Relaxed structures: AuAsTe

Films of AuAsTe were cut with (001), (100) or (110) faces. Each has the bulk's composition, and bare surfaces. Indices refer to the conventional cell of the ordered crystal (P21/c). The in-plane lattice was held at the bulk's, and all atoms relaxed.

AuAsTe (P21/c), relaxed in r2SCAN (VASP):
{"group": "P2_1/c", "cell": {"a": 6.172, "b": 5.874, "c": 8.891, "beta": 91.71}, "sites": [["As", "4e", 0.1317, 0.5737, 0.3746], ["Au", "4e", 0.2413, 0.6003, 0.6563], ["Te", "4e", 0.3695, 0.2006, 0.3875]]}

AuAsTe (P21/c), relaxed in TM (VASP):
{"group": "P2_1/c", "cell": {"a": 6.082, "b": 5.873, "c": 8.561, "beta": 90.52}, "sites": [["As", "4e", 0.1281, 0.0702, 0.1286], ["Au", "4e", 0.2509, 0.1049, 0.842], ["Te", "4e", 0.3599, 0.6917, 0.1023]]}

The (001) surface of AuAsTe (P21/c), 12.9 Å film, relaxed in PBEsol (VASP):
18
Lattice="6.1531 0 0 0 5.7938 0 0 0 24.1058" pbc="T T F"
Te 3.797 4.243 6.604
As 5.375 0.457 6.72
Au 1.392 5.21 7.165
Au 4.603 2.191 8.479
As 0.649 3.358 8.741
Te 2.187 1.235 9.005
Te 3.7 4.568 10.84
As 5.164 2.388 11.031
Au 1.305 3.428 11.259
Au 4.455 0.531 12.846
As 0.596 5.284 13.075
Te 2.06 1.671 13.265
Te 3.572 4.132 15.101
As 5.111 0.461 15.365
Au 1.156 5.088 15.627
Au 4.367 2.313 16.941
As 0.384 3.354 17.386
Te 1.962 1.346 17.501

The (100) surface of AuAsTe (P21/c), 12.3 Å film, relaxed in PBEsol (VASP):
24
Lattice="5.7938 0 0 0 8.635 0 0 0 23.7297" pbc="T T F"
Te 2.863 0.375 6.917
Te 0.034 4.692 6.917
Au 1.624 2.659 7.648
Au 1.273 6.977 7.648
As 5.513 0.6 7.832
As 3.178 4.918 7.832
As 3.337 3.045 9.656
As 5.353 7.363 9.656
Au 5.085 1.198 10.293
Au 3.606 5.516 10.293
Te 1.088 3.18 11.062
Te 1.809 7.497 11.062
Te 3.985 0.577 12.667
Te 4.706 4.895 12.667
Au 2.188 2.559 13.436
Au 0.709 6.876 13.436
As 0.441 0.712 14.074
As 2.456 5.029 14.074
As 2.616 3.156 15.898
As 0.281 7.474 15.898
Au 4.521 1.098 16.082
Au 4.17 5.415 16.082
Te 5.76 3.382 16.812
Te 2.931 7.699 16.812

The (110) surface of AuAsTe (P21/c), 8.4 Å film, relaxed in PBEsol (VASP):
24
Lattice="8.635 0.0004 0 -0.1865 8.4495 0 0 0 20.8338" pbc="T T F"
Te 4.97 7.47 6.552
Te 0.415 8.027 7.222
As 7.269 4.705 7.504
As 4.641 1.365 7.563
Au 2.135 1.582 8.108
Au 0.854 5.685 8.411
Au 6.84 2.449 8.519
Au 5.434 5.909 8.72
As 0.564 3.288 8.995
Te 7.181 8.378 9.275
As 3.088 6.318 9.587
Te 3.751 0.382 9.998
Te 5.071 3.086 10.835
As 5.548 5.6 11.246
Te 1.455 3.54 11.558
As 8.258 0.181 11.838
Au 3.202 6.009 12.114
Au 1.982 1.02 12.315
Au 7.781 6.234 12.422
Au 6.687 1.886 12.726
As 4.181 2.104 13.271
As 1.367 7.213 13.329
Te 8.221 3.891 13.612
Te 3.666 4.448 14.282

The (110) surface of AuAsTe (P21/c), 8.4 Å film, relaxed in r2SCAN (VASP):
24
Lattice="8.889 0.0044 0 -0.1881 8.5191 0 0 0 20.8338" pbc="T T F"
Te 5.051 7.534 6.52
Te 0.449 8.116 7.254
As 4.789 1.348 7.572
As 7.46 4.762 7.551
Au 2.2 1.648 8.094
Au 0.867 5.729 8.402
Au 7.084 2.461 8.494
Au 5.57 5.968 8.715
As 0.564 3.331 8.961
Te 7.485 8.48 9.302
As 3.216 6.406 9.59
Te 3.833 0.407 9.967
Te 5.25 3.094 10.867
As 5.679 5.614 11.244
Te 1.41 3.54 11.532
As 8.519 0.17 11.873
Au 3.325 6.052 12.119
Au 1.999 1.04 12.339
Au 8.028 6.291 12.432
Au 6.884 1.853 12.739
As 4.294 2.153 13.262
As 1.435 7.259 13.283
Te 8.446 3.904 13.579
Te 3.844 4.486 14.314

The (110) surface of AuAsTe (P21/c), 8.4 Å film, relaxed in TM (VASP):
24
Lattice="8.5503 0.1265 0 -0.0613 8.4564 0 0 0 20.8338" pbc="T T F"
Te 5.043 7.52 6.521
Te 0.759 8.018 7.19
As 7.33 4.705 7.47
As 4.62 1.367 7.615
Au 2.155 1.637 8.332
Au 0.935 5.662 8.442
Au 6.801 2.462 8.52
Au 5.448 5.86 8.642
As 0.52 3.297 9.129
Te 7.364 8.389 9.162
As 3.164 6.325 9.628
Te 3.935 0.326 10.06
Te 4.851 3.275 10.773
As 5.561 5.733 11.206
As 8.266 0.304 11.705
Te 1.36 3.669 11.672
Au 3.276 6.198 12.192
Au 1.985 1.14 12.313
Au 7.789 6.395 12.392
Au 6.631 1.965 12.501
As 4.166 2.234 13.219
As 1.395 7.353 13.364
Te 7.966 4.04 13.644
Te 3.682 4.538 14.313
